Crystal record: TiIrNiGe (I-4m2)

This crystal was modelled from TiIrCoGe (I-4m2) by replacing Co by Ni.

Structure relaxed by r2SCAN in our DFT code. Also run on that structure: RPA@r2SCAN (VASP). Relaxed separately: the machine-learned potential PET-OMat-S.

Computing times, on virtual CPUs of a shared Intel Xeon server
Method | k-points | One run
r2SCAN (our DFT code) | 14×14×14 | 4.2 min on 1 CPU
r2SCAN (our DFT code, second run) | 14×14×14 | 2.5 min on 1 CPU
RPA@r2SCAN (VASP) | n/a | not given
PET-OMat-S | n/a | under 1 s on 1 CPU
One run is the wall time to compute the 4-atom cell from scratch, at fixed geometry with those k-points, plus any analysis of its bands, orbitals and charges, which differs between methods. The RPA's time for a cell covers about twenty starts of its program, on the primitive cell and several k-meshes, which count as one run.

The properties listed below are for a state with no moment on Ni. The RPA's numerical error is about 5 meV per atom in a crystal with a clear gap and 15 in one without, or at times three times that, so it doesn't resolve smaller differences. Its formation energies count from magnetic elements whose own energies can be 0.1 to 0.2 eV per atom off. The Fermi velocity is from interpolated bands, which at times puts it 10 to 20% too low. The density of states is a broadened average over interpolated bands, and can be 20% or more from the value at the Fermi level itself.

Formation energy (eV/atom): r2SCAN gives −0.568, RPA@r2SCAN gives −0.544, PET-OMat-S gives −0.574
Volume per atom (Å³): r2SCAN gives 13.51, PET-OMat-S gives 13.77
Bulk modulus (GPa): PET-OMat-S gives 199
Density of states at E_F (states/eV per atom): r2SCAN gives 0.87
Highest phonon at Γ (cm⁻¹): r2SCAN gives 285, PET-OMat-S gives 276
Mean Fermi velocity (10⁵ m/s): r2SCAN gives 2.2

It has no band gap in r2SCAN, and the states at the Fermi level are mainly Ti d, Ni d and Ir d.

At 0 K, r2SCAN finds no imaginary vibration at the zone centre.

The crystal is tetragonal (I-4m2). Its primitive cell in POSCAR format:
TiIrNiGe
1.0
3.6696 -1.9185 1.9185
3.6696 1.9185 -1.9185
-3.6696 1.9185 1.9185
Ti Ni Ge Ir
1 1 1 1
Direct
0 0 0
0.25 0.75 0.5
0.5 0.5 0
0.75 0.25 0.5